Relaxed structures: InAlPAs

Films of InAlPAs with (11-20) faces were cut to different thicknesses. Each has the bulk's composition, and bare surfaces. Indices refer to the conventional cell of the ordered crystal (R3m). The in-plane lattice was held at the bulk's, and all atoms relaxed.

The (11-20) surface of InAlPAs (R3m), 12.4 Å film, relaxed in PBE (GPAW):
24
Lattice="7.1839 0.0021 0 -2.3585 6.7249 0 0 0 23.2957" pbc="T T F"
As -1.076 6.028 5.985
P 3.472 2.462 6.589
In 5.75 3.577 6.835
Al 3.306 0.165 7.125
In 4.844 6.648 8.278
As 0.198 2.513 8.559
Al 2.547 3.302 8.612
P 2.416 5.767 8.644
As -1.007 5.899 10.471
P 3.573 2.428 10.658
In 6.02 3.289 10.695
Al 1.349 6.691 10.651
Al 2.529 3.329 12.645
P 2.394 5.791 12.638
In 4.841 6.651 12.6
As 0.172 2.537 12.825
P 3.595 2.405 14.652
As -0.981 5.876 14.737
Al 1.368 6.664 14.683
In 6.023 3.286 15.017
Al 2.127 3.528 16.17
In 6.929 0.215 16.461
P 2.293 5.825 16.707
As 0.104 2.665 17.31
